Crystal record: ErTi2Fe3Ge3 (Ima2)

The starting structure is that of TiFeGe (Ima2), with the Ti on one of its sites replaced by Er.

VASP relaxed the atoms and the lattice in PBE, with PBE PAW potentials (Ti_pv, Fe_pv, Ge_d, Er_3), a 520 eV cutoff, Gaussian smearing of 0.1 eV and 5×5×5 k-points along the computed cell's own vectors. The spins are collinear and spin–orbit coupling is left out, so no moment has an orbital part. An atom's moment is the part within a sphere round it, so the atoms' moments needn't add up to the cell's. In a test, such moments on V to Ni lay typically 0.2 to 0.4 μB from measured ordered moments. In a test, a search of spin orders like the one below ended with antiparallel spins for three in four known antiferromagnets, and with parallel ones for seven in eight ferromagnets.

Computing times, on virtual CPUs of a shared server
Method | k-points | Work | Runs | Total CPU time
PBE (VASP) | 5×5×5 | 1 cell of 18 atoms, relaxed | 5 | 30 h
A total includes any relaxation, mostly from another method's geometry, and further runs for band edges, spin states, other properties or references, whose cells and meshes can differ.

The 4f electrons of Er are frozen in the core, as in Er³⁺, so no computed moment includes theirs. By Hund's rules the free ion has 9 μB, from spin and orbit together, and a crystal's field can lower that. The PBE formation energy is against the pure elements, each relaxed by the same method, and has no fitted corrections. In a test on known compounds, such values lay typically 0.05 eV per atom from measured enthalpies, and over 0.18 in one case of ten. It doesn't show whether the crystal is stable against other compounds.

The crystal is orthorhombic, Ima2 (No. 46), with a = 7.246 Å, b = 11.256 Å, c = 6.588 Å. These and the sites are of the conventional cell, and the computed one has 18 atoms.

Element | Site | Position | Spin moment in PBE, without the 4f electrons of Er (μB)
Ti | 4b | 1/4, 0.4942, 0.1669 | 0.01
Ti | 4b | 3/4, 0.1898, 0.0535 | −0.09
Fe | 4a | 0, 0, 0.0037 | −1.58
Fe | 8c | 0.5435, 0.1214, 0.3686 | 0.98
Ge | 4b | 1/4, 0.0285, 0.2646 | −0.02
Ge | 8c | 0.0238, 0.6637, 0.2406 | −0.01
Er | 4b | 1/4, 0.2227, 0.0131 | −0.01

Property | Method and value
Net spin moment of the 18-atom cell, without the 4f electrons of Er | PBE gives 0.51 μB
Formation energy | PBE gives −0.495 eV/atom
Volume | PBE gives 14.92 Å³ per atom

In PBE the state given has antiparallel spins that don't cancel, and no gap or one of under 0.1 eV. Its spins started with sizes of 3 μB on Fe. The crystal was first relaxed from a start with parallel spins, and two other patterns of signs were then tried at that geometry. The first state is the one given. The nearest other had antiparallel spins that cancel, and lay 43 meV per atom of Fe above it. An order that wasn't tried may lie lower. The relaxation kept the symmetry of the atoms and their starting spins. Any distortions of under 0.02 Å were then averaged out.